SrCo5P2 (Immm)

SrCo5P2 was derived from SrRh5P2 (Immm) by replacing Rh by Co.

The DFT code relaxed the cell in r2SCAN, with the DFT code's soft PAW datasets, plane waves to 500 eV, Gaussian smearing of 0.1 eV. A copy was also relaxed with the hybrid HSE06, PBEsol and the machine-learned potential PET-OMat-S.

Computing times, on virtual CPUs of a shared AMD EPYC server
Method | k-points | One run
r2SCAN | 11×11×11 | 2.7 min on 1 CPU
PBEsol | 11×11×11 | 78 s on 1 CPU
r2SCAN (second run) | 11×11×11 | 97 s on 1 CPU
HSE06 | 9×9×9 | 1.8 min on 12 CPUs
PET-OMat-S | n/a | under 1 s on 1 CPU
PBEsol+DMFT (w2dynamics) | 10×10×10 | not given
One run is the wall time to compute the 8-atom cell from scratch, at fixed geometry with those k-points, plus any analysis of its bands, orbitals and charges, which differs between methods. DMFT's k-points and times are for primitive cells, which can have fewer atoms, and one run covers its bands and all the iterations of its loop.

The properties listed below are for a state with no moment on Co. The formation energy's elemental references include orthorhombic P. HSE06 tends to make a metal's bands too wide and its moments too large, so a GGA is often nearer to measurement. The density of states is a broadened average over interpolated bands, and can be 20% or more from the value at the Fermi level itself.

Property | Method and value
Formation energy (eV/atom) | r2SCAN gives −0.282, HSE06 gives −0.042, PBEsol gives −0.479, PET-OMat-S gives −0.422
Volume per atom (Å³) | r2SCAN gives 12.96, HSE06 gives 12.99, PBEsol gives 12.71, PET-OMat-S gives 13.25
Bulk modulus (GPa) | r2SCAN gives 153, PBEsol gives 162, PET-OMat-S gives 138
Density of states within 0.4 eV of E_F (states/eV per atom) | r2SCAN gives 1.06, HSE06 gives 0.38, PBEsol gives 1.17
Shear modulus (GPa) | r2SCAN gives 89, PBEsol gives 92, PET-OMat-S gives 76
Debye temperature from elasticity (K) | r2SCAN gives 499, PBEsol gives 505, PET-OMat-S gives 464

It has no band gap in r2SCAN, and the states at the Fermi level are mainly Co d. It has none in HSE06 either. Dynamical mean-field theory (PBEsol+DMFT in w2dynamics; U = 7.3 eV and J = 0.88 eV on Co d; a static U of 2 eV on P p) describes the paramagnet at 600 K. Such results depend on U and J, and some true Mott insulators stay metals. The paramagnet is a Fermi liquid. It has a mass enhancement of 1.6 and no large unscreened d moment.

At 0 K, PBEsol finds no imaginary vibration at the zone centre.

The crystal is orthorhombic (Immm). Its primitive cell in extended XYZ format, in Å:
8
Lattice="-1.7892 3.1906 4.5393 1.7892 -3.1906 4.5393 1.7892 3.1906 -4.5393" pbc="T T T"
P 1.789 0 2.406
P 0 3.191 2.133
Sr 0 0 0
Co 0 3.191 0
Co 0 1.196 3.101
Co 1.789 1.995 1.438
Co 1.789 1.995 -1.438
Co 0 1.196 5.978